CoPdNi5 (Imm2)

The starting structure is that of Ni (Fm-3m), with 1/7 of the Ni replaced by Co and 1/7 of the Ni replaced by Pd in one ordered arrangement.

Method
VASP relaxed the cell in PBEsol, with PBE PAW potentials (Co, Ni, Pd), a 500 eV cutoff, Gaussian smearing of 0.1 eV. That geometry also served for r2SCAN (VASP) and OFR2 (VASP). A copy was also relaxed with the machine-learned potential PET-OMat-S.

Computing times, on virtual CPUs of a shared Intel Xeon server
Method | k-points | One run
PBEsol (VASP) | 14×14×14 | not given
r2SCAN (VASP) | 14×14×14 | not given
OFR2 (VASP) | 14×14×14 | not given
PET-OMat-S | n/a | under 1 s on 1 CPU
PBEsol+DMFT (w2dynamics) | 14×14×14 | 24 min on 16 CPUs
One run is the wall time to compute the 7-atom cell from scratch, at fixed geometry with those k-points, plus any analysis of its bands, orbitals and charges, which differs between methods. DMFT's k-points and times are for primitive cells, which can have fewer atoms, and one run covers its bands and all the iterations of its loop.

OFR2 is an orbital-free form of r2SCAN, made for metals, which takes the density's Laplacian in place of the kinetic energy density. The density of states is a broadened average over interpolated bands, and can be 20% or more from the value at the Fermi level itself. The spins were started parallel, and another order may lie lower.

Structure
The crystal is orthorhombic (Imm2). Its primitive cell in extended XYZ format, in Å:
7
Lattice="-2.5214 0 0 0 3.4835 0 1.2607 -1.7417 -8.8168" pbc="T T T"
Co -1.261 1.742 -3.633
Ni 0 0 -0.027
Ni -1.261 1.742 -1.239
Ni 0 0 -2.46
Ni -1.261 1.742 -6.434
Ni 0 0 -7.631
Pd 0 0 -5.027

Stability
At 0 K, PET-OMat-S finds no imaginary vibration in a supercell of 56 atoms. In PBEsol it is unstable against its elements.

Properties
Property | Method and value
Formation energy (eV/atom) | PBEsol gives 0.033, PET-OMat-S gives 0.029
Spin moment per atom (μB) | PBEsol gives 0.75, r2SCAN gives 0.84, OFR2 gives 0.78
Volume per atom (Å³) | PBEsol gives 11.06, PET-OMat-S gives 11.50
Bulk modulus (GPa) | PET-OMat-S gives 185
Density of states at E_F (states/eV per atom) | PBEsol gives 1.39, r2SCAN gives 1.07, OFR2 gives 1.25

It has no band gap in PBEsol, and the states at the Fermi level are mainly Ni d. Dynamical mean-field theory (PBEsol+DMFT in w2dynamics; U = 7.3 eV and J = 0.88 eV on Co d; U = 8.5 eV and J = 0.93 eV on Ni d; U = 5.1 eV and J = 0.7 eV on Pd d) describes the paramagnet at 600 K. Such results depend on U and J. The paramagnet is a metal whose quasiparticles are damped, so its mass enhancement is rough. It has a mass enhancement of 2.9 and unscreened d moments of up to 1.5 μB.